Relaxed structures: ScTa2Al4

In ScTa2Al4, one Sc atom in 4 was replaced by Cd, Hf or W. All runs used one cell of 28 atoms, in which the atoms and the lattice relaxed.

Cd substituting for Sc in ScTa2Al4 (I4/mmm), 1 in 4, relaxed in r2SCAN (VASP):
{"group": "I4/mmm", "cell": {"a": 9.567, "c": 10.846}, "sites": [["Al", "8i", 0, 0.2988, 0], ["Al", "8j", 0, 0.3055, 0.5], ["Al", "16n", 0, 0.1992, 0.2555], ["Cd", "2a", 0, 0, 0], ["Sc", "2b", 0, 0, 0.5], ["Sc", "4d", 0, 0.5, 0.25], ["Ta", "16m", 0.249, 0.249, 0.3748]]}

Cd substituting for Sc in ScTa2Al4 (I4/mmm), 1 in 4, relaxed in PBEsol (VASP):
{"group": "I4/mmm", "cell": {"a": 9.533, "c": 10.805}, "sites": [["Al", "8i", 0, 0.2985, 0], ["Al", "8j", 0, 0.3046, 0.5], ["Al", "16n", 0, 0.2, 0.255], ["Cd", "2a", 0, 0, 0], ["Sc", "2b", 0, 0, 0.5], ["Sc", "4d", 0, 0.5, 0.25], ["Ta", "16m", 0.2489, 0.2489, 0.3747]]}

Hf substituting for Sc in ScTa2Al4 (I4/mmm), 1 in 4, relaxed in r2SCAN (VASP):
{"group": "I4/mmm", "cell": {"a": 9.528, "c": 10.816}, "sites": [["Al", "8i", 0, 0.3042, 0], ["Al", "8j", 0, 0.303, 0.5], ["Al", "16n", 0, 0.1954, 0.2484], ["Hf", "2a", 0, 0, 0], ["Sc", "2b", 0, 0, 0.5], ["Sc", "4d", 0, 0.5, 0.25], ["Ta", "16m", 0.2497, 0.2497, 0.1251]]}

Hf substituting for Sc in ScTa2Al4 (I4/mmm), 1 in 4, relaxed in PBEsol (VASP):
{"group": "I4/mmm", "cell": {"a": 9.492, "c": 10.79}, "sites": [["Al", "8i", 0, 0.3036, 0], ["Al", "8j", 0, 0.302, 0.5], ["Al", "16n", 0, 0.1963, 0.2486], ["Hf", "2a", 0, 0, 0], ["Sc", "2b", 0, 0, 0.5], ["Sc", "4d", 0, 0.5, 0.25], ["Ta", "16m", 0.2497, 0.2497, 0.1251]]}

W substituting for Sc in ScTa2Al4 (I4/mmm), 1 in 4, relaxed in r2SCAN (VASP):
{"group": "I4/mmm", "cell": {"a": 9.477, "c": 10.793}, "sites": [["Al", "8i", 0, 0.2905, 0], ["Al", "8j", 0, 0.3075, 0.5], ["Al", "16n", 0, 0.195, 0.2463], ["Sc", "2b", 0, 0, 0.5], ["Sc", "4d", 0, 0.5, 0.25], ["Ta", "16m", 0.2487, 0.2487, 0.3742], ["W", "2a", 0, 0, 0]]}

W substituting for Sc in ScTa2Al4 (I4/mmm), 1 in 4, relaxed in PBEsol (VASP):
{"group": "I4/mmm", "cell": {"a": 9.442, "c": 10.764}, "sites": [["Al", "8i", 0, 0.2904, 0], ["Al", "8j", 0, 0.3065, 0.5], ["Al", "16n", 0, 0.1959, 0.2471], ["Sc", "2b", 0, 0, 0.5], ["Sc", "4d", 0, 0.5, 0.25], ["Ta", "16m", 0.2489, 0.2489, 0.3742], ["W", "2a", 0, 0, 0]]}
